Relaxed structures: PtAu2Cu4

In PtAu2Cu4, every Cu atom was replaced by Fe, Ni or Ag. Each began in the structure of PtAu2Cu4, and the atoms and the lattice relaxed within its symmetry.

PtAu2Cu4 (Cmmm), unstable to distortion according to a learned potential, relaxed in r2SCAN (VASP):
{"group": "Cmmm", "cell": {"a": 3.5, "b": 20.716, "c": 2.749}, "sites": [["Au", "4j", 0, 0.3028, 0.5], ["Cu", "4i", 0, 0.1268, 0], ["Cu", "4j", 0, 0.4335, 0.5], ["Pt", "2a", 0, 0, 0]]}

PtAu2Cu4 (Cmmm), unstable to distortion according to a learned potential, relaxed in MS1 (VASP):
{"group": "Cmmm", "cell": {"a": 3.491, "b": 20.456, "c": 2.704}, "sites": [["Au", "4j", 0, 0.3022, 0.5], ["Cu", "4i", 0, 0.127, 0], ["Cu", "4j", 0, 0.4334, 0.5], ["Pt", "2a", 0, 0, 0]]}

PtAu2Ag4 (Cmmm), unstable to distortion according to a learned potential, relaxed in r2SCAN (VASP):
{"group": "Cmmm", "cell": {"a": 4.248, "b": 20.309, "c": 2.81}, "sites": [["Ag", "4i", 0, 0.1408, 0], ["Ag", "4j", 0, 0.4321, 0.5], ["Au", "4j", 0, 0.2931, 0.5], ["Pt", "2a", 0, 0, 0]]}

PtAu2Ag4 (Cmmm), unstable to distortion according to a learned potential, relaxed in MS1 (VASP):
{"group": "Cmmm", "cell": {"a": 4.238, "b": 20.003, "c": 2.78}, "sites": [["Ag", "4i", 0, 0.142, 0], ["Ag", "4j", 0, 0.4318, 0.5], ["Au", "4j", 0, 0.2921, 0.5], ["Pt", "2a", 0, 0, 0]]}

PtAu2Ag4 (Cmmm), held on the lattice of PtAu2Cu4, relaxed in PBEsol (VASP):
{"group": "Cmmm", "cell": {"a": 3.473, "b": 20.591, "c": 2.726}, "sites": [["Ag", "4i", 0, 0.1367, 0], ["Ag", "4j", 0, 0.4313, 0.5], ["Au", "4j", 0, 0.2948, 0.5], ["Pt", "2a", 0, 0, 0]]}
